Relaxed structures: Ge2N2O

Films of Ge2N2O with (110) faces were cut to different thicknesses. Each has the bulk's composition, and bare surfaces. The in-plane lattice was held at the bulk's, and all atoms relaxed.

Ge2N2O (Imm2), relaxed in PBE (GPAW):
{"group": "Imm2", "cell": {"a": 3.11, "b": 9.349, "c": 4.929}, "sites": [["Ge", "4d", 0, 0.325, 0.2503], ["N", "4d", 0, 0.2024, 0.9495], ["O", "2b", 0, 0.5, 0.1009]]}

The (110) surface of Ge2N2O (Imm2), 5.9 Å film, relaxed in PBE (GPAW):
10
Lattice="4.9283 0 0 -2.4642 4.9264 0 0 0 17.6763" pbc="T T F"
N 0.708 2.903 6.863
O -1.554 4.841 6.862
Ge -0.995 3.193 7.177
Ge 1.256 1.451 7.811
N 3.046 1.872 8.127
N 0.582 1.093 9.55
Ge 3.72 1.514 9.866
Ge -0.995 4.698 10.499
N 3.172 0.063 10.813
O 3.375 3.051 10.814

The (110) surface of Ge2N2O (Imm2), 8.8 Å film, relaxed in PBE (GPAW):
15
Lattice="4.9283 0 0 -2.4642 4.9264 0 0 0 20.6192" pbc="T T F"
O -1.493 4.888 6.726
N 0.62 2.846 6.786
Ge -1.046 3.236 7.148
Ge 1.188 1.438 7.782
N 2.902 2.063 8.218
N 0.405 0.888 9.411
Ge 3.807 1.847 9.827
O -0.454 3.456 10.31
Ge 1.343 0.138 10.792
N 2.869 1.097 11.209
N -2.026 4.849 12.401
Ge 3.653 0.547 12.838
Ge -1.046 3.675 13.471
N 0.62 4.065 13.833
O 3.436 2.023 13.894

The (110) surface of Ge2N2O (Imm2), 11.8 Å film, relaxed in PBE (GPAW):
20
Lattice="4.9283 0 0 -2.4642 4.9264 0 0 0 23.5621" pbc="T T F"
O -1.538 4.889 6.741
N 0.586 2.84 6.777
Ge -1.075 3.24 7.15
Ge 1.15 1.442 7.789
N 2.871 2.056 8.21
N 0.374 0.917 9.436
Ge 3.78 1.896 9.816
O -0.443 3.525 10.172
Ge 1.331 0.137 10.792
N 2.814 1.191 11.225
N -2.114 4.74 12.337
Ge 3.795 0.867 12.77
O -0.443 2.406 13.39
Ge -1.148 4.035 13.746
N 2.839 0.088 14.126
N 2.871 3.875 15.352
Ge 1.15 4.489 15.774
Ge -1.075 2.691 16.412
O 3.39 1.042 16.821
N 0.586 3.091 16.785
